Relaxed structures: Co3NiSi8

Biaxial strain was applied to Co3NiSi8 in the (001) plane. Positive strain is tensile. Indices refer to the conventional cell of the ordered crystal (Cmmm). On the cubic axes of the simpler crystal in which Co and Ni aren't told apart, (001) is of the type {110}. The atoms and the rest of the lattice relaxed, so that the only stress is the imposed one.

Co3NiSi8 (Cmmm), -1.6% biaxial strain in the (001) plane, relaxed in PBEsol (VASP):
{"group": "Cmmm", "cell": {"a": 7.398, "b": 10.484, "c": 3.811}, "sites": [["Co", "2d", 0, 0, 0.5], ["Co", "4e", 0.25, 0.25, 0], ["Ni", "2c", 0, 0.5, 0.5], ["Si", "4i", 0, 0.1224, 0], ["Si", "4i", 0, 0.3744, 0], ["Si", "8q", 0.2466, 0.1279, 0.5]]}

Co3NiSi8 (Cmmm), -0.8% biaxial strain in the (001) plane, relaxed in PBEsol (VASP):
{"group": "Cmmm", "cell": {"a": 7.459, "b": 10.569, "c": 3.788}, "sites": [["Co", "2d", 0, 0, 0.5], ["Co", "4e", 0.25, 0.25, 0], ["Ni", "2c", 0, 0.5, 0.5], ["Si", "4i", 0, 0.1233, 0], ["Si", "4i", 0, 0.3734, 0], ["Si", "8q", 0.2466, 0.1271, 0.5]]}

Co3NiSi8 (Cmmm), +0.8% biaxial strain in the (001) plane, relaxed in PBEsol (VASP):
{"group": "Cmmm", "cell": {"a": 7.579, "b": 10.74, "c": 3.74}, "sites": [["Co", "2d", 0, 0, 0.5], ["Co", "4e", 0.25, 0.25, 0], ["Ni", "2c", 0, 0.5, 0.5], ["Si", "4i", 0, 0.1252, 0], ["Si", "4i", 0, 0.3713, 0], ["Si", "8q", 0.2465, 0.1254, 0.5]]}

Co3NiSi8 (Cmmm), +1.6% biaxial strain in the (001) plane, relaxed in PBEsol (VASP):
{"group": "Cmmm", "cell": {"a": 7.639, "b": 10.825, "c": 3.714}, "sites": [["Co", "2d", 0, 0, 0.5], ["Co", "4e", 0.25, 0.25, 0], ["Ni", "2c", 0, 0.5, 0.5], ["Si", "4i", 0, 0.1264, 0], ["Si", "4i", 0, 0.3701, 0], ["Si", "8q", 0.2464, 0.1243, 0.5]]}

Co3NiSi8 (Cmmm), +1.6% biaxial strain in the (001) plane, other dimensions held, relaxed in PBEsol (VASP):
{"group": "Cmmm", "cell": {"a": 7.639, "b": 10.825, "c": 3.764}, "sites": [["Co", "2d", 0, 0, 0.5], ["Co", "4e", 0.25, 0.25, 0], ["Ni", "2c", 0, 0.5, 0.5], ["Si", "4i", 0, 0.1253, 0], ["Si", "4i", 0, 0.3711, 0], ["Si", "8q", 0.2464, 0.1253, 0.5]]}
